Relaxed structures: TiSiO4

One point defect at a time was put into TiSiO4: O vacancy (site 1 of 2); Ti vacancy; Cu interstitial. The perfect cell has 36 atoms. Its lattice was held, and the atoms relaxed.

TiSiO4 (P63mc), relaxed in r2SCAN (VASP):
{"group": "P6_3mc", "cell": {"a": 5.588, "c": 9.105}, "sites": [["O", "2b", "1/3", "2/3", 0.2599], ["O", "6c", 0.0179, 0.509, 0.4968], ["Si", "2b", "1/3", "2/3", 0.4376], ["Ti", "2b", "1/3", "2/3", 0.0621]]}

A neutral O vacancy (site 1 of 2) in TiSiO4 (P63mc), 36-atom cell, relaxed in r2SCAN (VASP):
35
Lattice="0 0 9.1054 0 9.6783 0 -8.3817 -4.8392 0" pbc="T T T"
O -4.16 -2.24 0.019
O -6.814 2.357 0.019
O -5.593 4.759 0.031
O -1.469 7.295 0.031
O -2.626 -0.002 0.089
O -4.109 2.566 0.089
Si -0.271 3.069 0.428
Si -2.777 -1.571 0.571
Si -5.543 3.22 0.571
O -0.175 3.125 2.084
O -2.789 -1.566 2.2
O -5.544 3.207 2.2
Ti -0.02 3.214 3.883
Ti -2.793 -1.591 4.014
Ti -5.569 3.216 4.014
O -6.912 -2.465 4.494
O -0.003 4.925 4.494
O -4.268 -2.458 4.588
O -7.057 2.372 4.588
O -1.469 2.378 4.556
O -5.589 4.922 4.597
O -1.325 7.216 4.597
O -2.793 0.086 4.712
O -4.116 2.377 4.712
Si -5.609 -3.213 5.109
Si 0 6.427 5.109
Si -2.756 1.635 5.194
O -5.633 -3.191 6.736
O -8.374 1.556 6.736
O -2.599 1.726 6.825
Ti -5.638 -3.191 8.547
Ti -8.376 1.552 8.547
Ti -2.635 1.705 8.618
O -7.217 -2.47 9.053
O -0.16 4.663 9.053

A neutral O vacancy (site 1 of 2) in TiSiO4 (P63mc), 36-atom cell, relaxed in PBEsol (VASP):
35
Lattice="0 0 9.121 0 9.6899 0 -8.3917 -4.8449 0" pbc="T T T"
O -4.173 -2.247 0.017
O -6.829 2.355 0.017
O -5.599 4.769 0.028
O -1.467 7.302 0.028
O -2.632 0.005 0.087
O -4.109 2.564 0.087
Si -0.279 3.069 0.426
Si -2.783 -1.576 0.572
Si -5.553 3.223 0.572
O -0.172 3.131 2.093
O -2.794 -1.564 2.209
O -5.549 3.207 2.209
Ti -0.018 3.219 3.887
Ti -2.796 -1.592 4.02
Ti -5.574 3.219 4.02
O -6.923 -2.465 4.496
O -0.001 4.927 4.496
O -4.265 -2.458 4.597
O -7.059 2.38 4.597
O -1.463 2.385 4.568
O -5.594 4.923 4.601
O -1.331 7.229 4.601
O -2.795 0.081 4.719
O -4.124 2.384 4.719
Si -5.616 -3.217 5.118
Si 0.001 6.435 5.118
Si -2.757 1.638 5.203
O -5.642 -3.197 6.753
O -8.387 1.557 6.753
O -2.602 1.727 6.845
Ti -5.647 -3.195 8.561
Ti -8.388 1.552 8.561
Ti -2.643 1.704 8.633
O -7.219 -2.474 9.068
O -0.157 4.675 9.068

A neutral Ti vacancy in TiSiO4 (P63mc), 36-atom cell, spin-polarized, relaxed in r2SCAN (VASP):
{"group": "P31m", "cell": {"a": 9.678, "c": 9.105}, "sites": [["O", "1a", 0, 0, 0.2562], ["O", "2b", "1/3", "2/3", 0.263], ["O", "3c", 0, 0.1579, 0.4946], ["O", "3c", 0, 0.1754, 0.9874], ["O", "3c", 0, 0.3316, 0.76], ["O", "6d", 0.1552, 0.4968, 0.9979], ["O", "6d", 0.1753, 0.5096, 0.4995], ["Si", "1a", 0, 0, 0.4362], ["Si", "2b", "1/3", "2/3", 0.44], ["Si", "3c", 0, 0.3387, 0.9373], ["Ti", "2b", "1/3", "2/3", 0.0653], ["Ti", "3c", 0, 0.3332, 0.5622]]}

A neutral Ti vacancy in TiSiO4 (P63mc), 36-atom cell, spin-polarized, relaxed in PBEsol (VASP):
{"group": "P31m", "cell": {"a": 9.69, "c": 9.121}, "sites": [["O", "1a", 0, 0, 0.7597], ["O", "2b", "1/3", "2/3", 0.7373], ["O", "3c", 0, 0.6761, 0.2386], ["O", "3c", 0, 0.8323, 0.004], ["O", "3c", 0, 0.8419, 0.5142], ["O", "6d", 0.1581, 0.6669, 0.0014], ["O", "6d", 0.175, 0.6671, 0.4986], ["Si", "1a", 0, 0, 0.5789], ["Si", "2b", "1/3", "2/3", 0.5586], ["Si", "3c", 0, 0.6696, 0.0595], ["Ti", "2b", "1/3", "2/3", 0.9348], ["Ti", "3c", 0, 0.6707, 0.4379]]}

A neutral Cu interstitial in TiSiO4 (P63mc), 36-atom cell, spin-polarized, relaxed in r2SCAN (VASP):
{"group": "P31m", "cell": {"a": 9.678, "c": 9.105}, "sites": [["Cu", "1a", 0, 0, 0.6077], ["O", "3c", 0, 0.3445, 0.2617], ["O", "3c", 0, 0.4942, 0.5052], ["O", "3c", 0, 0.509, 0.9927], ["O", "3c", 0, 0.6739, 0.7627], ["O", "6d", 0.1573, 0.3356, 0.4949], ["O", "6d", 0.1577, 0.8243, 0.0027], ["Si", "3c", 0, 0.3391, 0.4392], ["Si", "3c", 0, 0.6688, 0.9405], ["Ti", "3c", 0, 0.3357, 0.0642], ["Ti", "3c", 0, 0.6721, 0.5653]]}

A neutral Cu interstitial in TiSiO4 (P63mc), 36-atom cell, spin-polarized, relaxed in PBEsol (VASP):
{"group": "P31m", "cell": {"a": 9.69, "c": 9.121}, "sites": [["Cu", "1a", 0, 0, 0.4098], ["O", "3c", 0, 0.3233, 0.2372], ["O", "3c", 0, 0.4916, 0.0086], ["O", "3c", 0, 0.5042, 0.4926], ["O", "3c", 0, 0.6527, 0.7385], ["O", "6d", 0.1578, 0.8214, 0.5055], ["O", "6d", 0.1583, 0.3335, 0.9956], ["Si", "3c", 0, 0.3306, 0.059], ["Si", "3c", 0, 0.6594, 0.5604], ["Ti", "3c", 0, 0.3262, 0.4341], ["Ti", "3c", 0, 0.6636, 0.9352]]}
